Relaxed structures: PbMg4SeTe4

Hydrostatic pressure was applied to PbMg4SeTe4. The atoms and the lattice relaxed at each pressure.

PbMg4SeTe4 (I4/mmm), relaxed in vdW-DF-cx (VASP):
{"group": "I4/mmm", "cell": {"a": 4.226, "c": 29.811}, "sites": [["Mg", "4e", 0, 0, 0.2038], ["Mg", "4e", 0, 0, 0.4042], ["Pb", "2a", 0, 0, 0], ["Se", "2b", 0, 0, 0.5], ["Te", "4e", 0, 0, 0.1048], ["Te", "4e", 0, 0, 0.3016]]}

PbMg4SeTe4 (I4/mmm), relaxed in SCAN+rVV10 (VASP):
{"group": "I4/mmm", "cell": {"a": 4.228, "c": 29.754}, "sites": [["Mg", "4e", 0, 0, 0.2035], ["Mg", "4e", 0, 0, 0.4041], ["Pb", "2a", 0, 0, 0], ["Se", "2b", 0, 0, 0.5], ["Te", "4e", 0, 0, 0.1045], ["Te", "4e", 0, 0, 0.3013]]}

PbMg4SeTe4 (I4/mmm), relaxed in LAK (VASP):
{"group": "I4/mmm", "cell": {"a": 4.303, "c": 30.255}, "sites": [["Mg", "4e", 0, 0, 0.2035], ["Mg", "4e", 0, 0, 0.4031], ["Pb", "2a", 0, 0, 0], ["Se", "2b", 0, 0, 0.5], ["Te", "4e", 0, 0, 0.1052], ["Te", "4e", 0, 0, 0.3006]]}

PbMg4SeTe4 (I4/mmm), relaxed in HISS+SOC (our DFT code):
{"group": "I4/mmm", "cell": {"a": 4.231, "c": 29.841}, "sites": [["Mg", "4e", 0, 0, 0.2035], ["Mg", "4e", 0, 0, 0.4037], ["Pb", "2a", 0, 0, 0], ["Se", "2b", 0, 0, 0.5], ["Te", "4e", 0, 0, 0.1045], ["Te", "4e", 0, 0, 0.3011]]}

PbMg4SeTe4 (I4/mmm), relaxed in LDA (SIESTA):
{"group": "I4/mmm", "cell": {"a": 4.197, "c": 29.586}, "sites": [["Mg", "4e", 0, 0, 0.2037], ["Mg", "4e", 0, 0, 0.4041], ["Pb", "2a", 0, 0, 0], ["Se", "2b", 0, 0, 0.5], ["Te", "4e", 0, 0, 0.1047], ["Te", "4e", 0, 0, 0.3016]]}

PbMg4SeTe4 (I4/mmm), at 2 GPa, relaxed in r2SCAN (our DFT code):
{"group": "I4/mmm", "cell": {"a": 4.196, "c": 29.584}, "sites": [["Mg", "4e", 0, 0, 0.2036], ["Mg", "4e", 0, 0, 0.4035], ["Pb", "2a", 0, 0, 0], ["Se", "2b", 0, 0, 0.5], ["Te", "4e", 0, 0, 0.1048], ["Te", "4e", 0, 0, 0.3012]]}

PbMg4SeTe4 (I4/mmm), at 2 GPa, relaxed in PBEsol (our DFT code):
{"group": "I4/mmm", "cell": {"a": 4.16, "c": 29.325}, "sites": [["Mg", "4e", 0, 0, 0.2042], ["Mg", "4e", 0, 0, 0.4044], ["Pb", "2a", 0, 0, 0], ["Se", "2b", 0, 0, 0.5], ["Te", "4e", 0, 0, 0.105], ["Te", "4e", 0, 0, 0.302]]}

PbMg4SeTe4 (I4/mmm), at 2 GPa, relaxed in SCAN+rVV10 (VASP):
{"group": "I4/mmm", "cell": {"a": 4.177, "c": 29.394}, "sites": [["Mg", "4e", 0, 0, 0.2038], ["Mg", "4e", 0, 0, 0.4042], ["Pb", "2a", 0, 0, 0], ["Se", "2b", 0, 0, 0.5], ["Te", "4e", 0, 0, 0.1047], ["Te", "4e", 0, 0, 0.3016]]}

PbMg4SeTe4 (I4/mmm), at 2 GPa, relaxed in LAK (VASP):
{"group": "I4/mmm", "cell": {"a": 4.247, "c": 29.853}, "sites": [["Mg", "4e", 0, 0, 0.2038], ["Mg", "4e", 0, 0, 0.4035], ["Pb", "2a", 0, 0, 0], ["Se", "2b", 0, 0, 0.5], ["Te", "4e", 0, 0, 0.1054], ["Te", "4e", 0, 0, 0.301]]}

PbMg4SeTe4 (I4/mmm), at 2 GPa, relaxed in HSE06 (our DFT code):
{"group": "I4/mmm", "cell": {"a": 4.184, "c": 29.483}, "sites": [["Mg", "4e", 0, 0, 0.2039], ["Mg", "4e", 0, 0, 0.4038], ["Pb", "2a", 0, 0, 0], ["Se", "2b", 0, 0, 0.5], ["Te", "4e", 0, 0, 0.105], ["Te", "4e", 0, 0, 0.3015]]}

PbMg4SeTe4 (I4/mmm), at 2 GPa, relaxed in HISS+SOC (our DFT code):
{"group": "I4/mmm", "cell": {"a": 4.181, "c": 29.482}, "sites": [["Mg", "4e", 0, 0, 0.2036], ["Mg", "4e", 0, 0, 0.4039], ["Pb", "2a", 0, 0, 0], ["Se", "2b", 0, 0, 0.5], ["Te", "4e", 0, 0, 0.1046], ["Te", "4e", 0, 0, 0.3014]]}

PbMg4SeTe4 (I4/mmm), at 2 GPa, relaxed in LDA (SIESTA):
{"group": "I4/mmm", "cell": {"a": 4.149, "c": 29.244}, "sites": [["Mg", "4e", 0, 0, 0.204], ["Mg", "4e", 0, 0, 0.4042], ["Pb", "2a", 0, 0, 0], ["Se", "2b", 0, 0, 0.5], ["Te", "4e", 0, 0, 0.1049], ["Te", "4e", 0, 0, 0.3019]]}

PbMg4SeTe4 (I4/mmm), at 4 GPa, relaxed in r2SCAN (our DFT code):
{"group": "I4/mmm", "cell": {"a": 4.151, "c": 29.265}, "sites": [["Mg", "4e", 0, 0, 0.2038], ["Mg", "4e", 0, 0, 0.4038], ["Pb", "2a", 0, 0, 0], ["Se", "2b", 0, 0, 0.5], ["Te", "4e", 0, 0, 0.105], ["Te", "4e", 0, 0, 0.3014]]}

PbMg4SeTe4 (I4/mmm), at 4 GPa, relaxed in PBEsol (our DFT code):
{"group": "I4/mmm", "cell": {"a": 4.116, "c": 29.013}, "sites": [["Mg", "4e", 0, 0, 0.2044], ["Mg", "4e", 0, 0, 0.4046], ["Pb", "2a", 0, 0, 0], ["Se", "2b", 0, 0, 0.5], ["Te", "4e", 0, 0, 0.1052], ["Te", "4e", 0, 0, 0.3023]]}

PbMg4SeTe4 (I4/mmm), at 4 GPa, relaxed in SCAN+rVV10 (VASP):
{"group": "I4/mmm", "cell": {"a": 4.134, "c": 29.09}, "sites": [["Mg", "4e", 0, 0, 0.2039], ["Mg", "4e", 0, 0, 0.4044], ["Pb", "2a", 0, 0, 0], ["Se", "2b", 0, 0, 0.5], ["Te", "4e", 0, 0, 0.1048], ["Te", "4e", 0, 0, 0.3018]]}

PbMg4SeTe4 (I4/mmm), at 4 GPa, relaxed in LAK (VASP):
{"group": "I4/mmm", "cell": {"a": 4.199, "c": 29.513}, "sites": [["Mg", "4e", 0, 0, 0.204], ["Mg", "4e", 0, 0, 0.4038], ["Pb", "2a", 0, 0, 0], ["Se", "2b", 0, 0, 0.5], ["Te", "4e", 0, 0, 0.1055], ["Te", "4e", 0, 0, 0.3013]]}

PbMg4SeTe4 (I4/mmm), at 4 GPa, relaxed in HSE06 (our DFT code):
{"group": "I4/mmm", "cell": {"a": 4.139, "c": 29.169}, "sites": [["Mg", "4e", 0, 0, 0.2041], ["Mg", "4e", 0, 0, 0.404], ["Pb", "2a", 0, 0, 0], ["Se", "2b", 0, 0, 0.5], ["Te", "4e", 0, 0, 0.1052], ["Te", "4e", 0, 0, 0.3017]]}

PbMg4SeTe4 (I4/mmm), at 4 GPa, relaxed in HISS+SOC (our DFT code):
{"group": "I4/mmm", "cell": {"a": 4.138, "c": 29.173}, "sites": [["Mg", "4e", 0, 0, 0.2038], ["Mg", "4e", 0, 0, 0.4041], ["Pb", "2a", 0, 0, 0], ["Se", "2b", 0, 0, 0.5], ["Te", "4e", 0, 0, 0.1048], ["Te", "4e", 0, 0, 0.3016]]}

PbMg4SeTe4 (I4/mmm), at 4 GPa, relaxed in LDA (SIESTA):
{"group": "I4/mmm", "cell": {"a": 4.108, "c": 28.952}, "sites": [["Mg", "4e", 0, 0, 0.2042], ["Mg", "4e", 0, 0, 0.4044], ["Pb", "2a", 0, 0, 0], ["Se", "2b", 0, 0, 0.5], ["Te", "4e", 0, 0, 0.1051], ["Te", "4e", 0, 0, 0.3021]]}

PbMg4SeTe4 (I4/mmm), at 6 GPa, relaxed in r2SCAN (our DFT code):
{"group": "I4/mmm", "cell": {"a": 4.112, "c": 28.985}, "sites": [["Mg", "4e", 0, 0, 0.204], ["Mg", "4e", 0, 0, 0.404], ["Pb", "2a", 0, 0, 0], ["Se", "2b", 0, 0, 0.5], ["Te", "4e", 0, 0, 0.1051], ["Te", "4e", 0, 0, 0.3016]]}

PbMg4SeTe4 (I4/mmm), at 6 GPa, relaxed in PBEsol (our DFT code):
{"group": "I4/mmm", "cell": {"a": 4.077, "c": 28.74}, "sites": [["Mg", "4e", 0, 0, 0.2047], ["Mg", "4e", 0, 0, 0.4048], ["Pb", "2a", 0, 0, 0], ["Se", "2b", 0, 0, 0.5], ["Te", "4e", 0, 0, 0.1054], ["Te", "4e", 0, 0, 0.3025]]}

PbMg4SeTe4 (I4/mmm), at 6 GPa, relaxed in vdW-DF-cx (VASP):
{"group": "I4/mmm", "cell": {"a": 4.092, "c": 28.85}, "sites": [["Mg", "4e", 0, 0, 0.2046], ["Mg", "4e", 0, 0, 0.4048], ["Pb", "2a", 0, 0, 0], ["Se", "2b", 0, 0, 0.5], ["Te", "4e", 0, 0, 0.1054], ["Te", "4e", 0, 0, 0.3025]]}

PbMg4SeTe4 (I4/mmm), at 6 GPa, relaxed in SCAN+rVV10 (VASP):
{"group": "I4/mmm", "cell": {"a": 4.095, "c": 28.822}, "sites": [["Mg", "4e", 0, 0, 0.2041], ["Mg", "4e", 0, 0, 0.4046], ["Pb", "2a", 0, 0, 0], ["Se", "2b", 0, 0, 0.5], ["Te", "4e", 0, 0, 0.1049], ["Te", "4e", 0, 0, 0.302]]}

PbMg4SeTe4 (I4/mmm), at 6 GPa, relaxed in LAK (VASP):
{"group": "I4/mmm", "cell": {"a": 4.157, "c": 29.217}, "sites": [["Mg", "4e", 0, 0, 0.2042], ["Mg", "4e", 0, 0, 0.4041], ["Pb", "2a", 0, 0, 0], ["Se", "2b", 0, 0, 0.5], ["Te", "4e", 0, 0, 0.1056], ["Te", "4e", 0, 0, 0.3016]]}

PbMg4SeTe4 (I4/mmm), at 6 GPa, relaxed in HSE06 (our DFT code):
{"group": "I4/mmm", "cell": {"a": 4.1, "c": 28.894}, "sites": [["Mg", "4e", 0, 0, 0.2043], ["Mg", "4e", 0, 0, 0.4042], ["Pb", "2a", 0, 0, 0], ["Se", "2b", 0, 0, 0.5], ["Te", "4e", 0, 0, 0.1053], ["Te", "4e", 0, 0, 0.302]]}

PbMg4SeTe4 (I4/mmm), at 6 GPa, relaxed in HISS+SOC (our DFT code):
{"group": "I4/mmm", "cell": {"a": 4.099, "c": 28.9}, "sites": [["Mg", "4e", 0, 0, 0.204], ["Mg", "4e", 0, 0, 0.4042], ["Pb", "2a", 0, 0, 0], ["Se", "2b", 0, 0, 0.5], ["Te", "4e", 0, 0, 0.1049], ["Te", "4e", 0, 0, 0.3018]]}

PbMg4SeTe4 (I4/mmm), at 6 GPa, relaxed in LDA (SIESTA):
{"group": "I4/mmm", "cell": {"a": 4.071, "c": 28.694}, "sites": [["Mg", "4e", 0, 0, 0.2045], ["Mg", "4e", 0, 0, 0.4046], ["Pb", "2a", 0, 0, 0], ["Se", "2b", 0, 0, 0.5], ["Te", "4e", 0, 0, 0.1052], ["Te", "4e", 0, 0, 0.3024]]}
